Hf4GeSi (I422)

The starting structure is a calculated one from the Open Quantum Materials Database.

How was it computed?
r2SCAN: meta-GGA DFT (VASP), gave the structure
PBEsol: plane-wave DFT (GPAW), relaxed for itself
PET-OMat-S: machine-learned potential, relaxed for itself

Computing times, on virtual CPUs of a shared Intel Xeon server
Method | k-points | One run
r2SCAN (VASP) | 9×9×9 | not given
r2SCAN (GPAW) | 9×9×9 | 76 s on 8 CPUs
PBEsol (GPAW) | 9×9×9 | 98 s on 2 CPUs
v2-sregTM (VASP) | 9×9×9 | not given
PET-OMat-S | n/a | under 1 s on 1 CPU
One run is the wall time to compute the 6-atom cell from scratch, at fixed geometry with those k-points, plus any analysis of its bands, orbitals and charges, which differs between methods.

The density of states is a broadened average over interpolated bands, and can be 20% or more from the value at the Fermi level itself.

Where are the atoms?
Tetragonal, I422 (No. 97), with a = 6.567 Å, c = 5.226 Å
Si 2b (0, 0, 1/2)
Ge 2a (0, 0, 0)
Hf 8j (0.156, 0.344, 1/4)

What does the calculation predict?
Formation energy (eV/atom): r2SCAN gives −0.754, PBEsol gives −0.754, PET-OMat-S gives −0.685
Volume per atom (Å³): r2SCAN gives 18.78, PBEsol gives 18.56, PET-OMat-S gives 19.08
Bulk modulus (GPa): PBEsol gives 148, PET-OMat-S gives 133
Density of states at E_F (states/eV per atom): r2SCAN gives 0.37, PBEsol gives 0.41
Shear modulus (GPa): PBEsol gives 100, PET-OMat-S gives 89
Debye temperature from elasticity (K): PBEsol gives 357, PET-OMat-S gives 339
Highest phonon at Γ (cm⁻¹): PBEsol gives 332, PET-OMat-S gives 319

It has no band gap in r2SCAN, and the states at the Fermi level are mainly Hf d.

What is known of its stability?
At 0 K, PBEsol finds no imaginary vibration at the zone centre.